Relaxed structures: IrSeTe

One point defect at a time was put into IrSeTe: Se vacancy (site 2 of 2); Te vacancy (site 1 of 2). The perfect cell has 24 atoms. Its lattice was held, and the atoms relaxed.

IrSeTe (R3), relaxed in PBE (VASP):
{"group": "R3", "cell": {"a": 8.935, "c": 10.97}, "sites": [["Ir", "3a", 0, 0, 0.005], ["Ir", "9b", 0.0115, 0.4974, 0.9968], ["Se", "3a", 0, 0, 0.3718], ["Se", "9b", 0.0027, 0.2482, 0.1236], ["Te", "3a", 0, 0, 0.6335], ["Te", "9b", 0.0863, 0.6777, 0.5428]]}

A neutral Se vacancy (site 2 of 2) in IrSeTe (R3), 24-atom cell, relaxed in PBE (VASP):
23
Lattice="-8.9353 0 0 4.4677 7.7382 0 4.4677 2.5794 -7.3132" pbc="T T T"
Ir -2.145 6.438 -7.312
Ir 0.027 2.616 -7.188
Te 4.473 7.712 -6.875
Te 1.293 8.491 -6.08
Te -3.384 4.495 -5.97
Te 2.233 2.591 -5.915
Se -1.079 7.061 -5.061
Se -1.086 3.217 -5.006
Se 2.206 5.199 -5.01
Se 4.522 7.712 -3.997
Ir -0.012 5.106 -3.716
Ir -2.225 8.944 -3.748
Ir -2.141 1.314 -3.629
Ir 4.408 5.182 -3.637
Te -4.462 2.554 -3.215
Te 1.156 3.145 -2.312
Te 0.907 7.182 -2.3
Te -2.255 5.415 -2.205
Se -1.128 1.885 -1.38
Se 3.326 5.812 -1.38
Se -4.465 2.517 -0.413
Ir -2.256 3.749 -0.02
Ir 4.347 7.718 -0.032

A neutral Te vacancy (site 1 of 2) in IrSeTe (R3), 24-atom cell, relaxed in PBE (VASP):
23
Lattice="-8.9353 0 0 4.4677 7.7382 0 4.4677 2.5794 -7.3132" pbc="T T T"
Ir 2.204 6.364 -7.302
Ir -2.098 6.467 -7.31
Ir -0.117 2.693 -7.181
Te 4.515 7.814 -7.088
Te -3.42 4.581 -5.968
Te 2.216 2.55 -5.941
Te 1.182 8.358 -5.917
Se -1.149 3.244 -5.027
Se -1.066 7.019 -4.99
Se 2.186 5.267 -4.921
Se 4.487 7.738 -4.103
Ir -0.041 5.056 -3.772
Ir -2.074 1.37 -3.677
Ir 4.437 5.207 -3.604
Ir -2.22 8.93 -3.628
Te -4.401 2.53 -3.18
Te 1.148 3.208 -2.29
Te -2.218 5.131 -2.287
Se -1.218 1.794 -1.379
Se 3.219 5.902 -1.434
Se -2.196 7.751 -1.326
Se -4.446 2.568 -0.406
Ir -4.452 7.695 -0.039
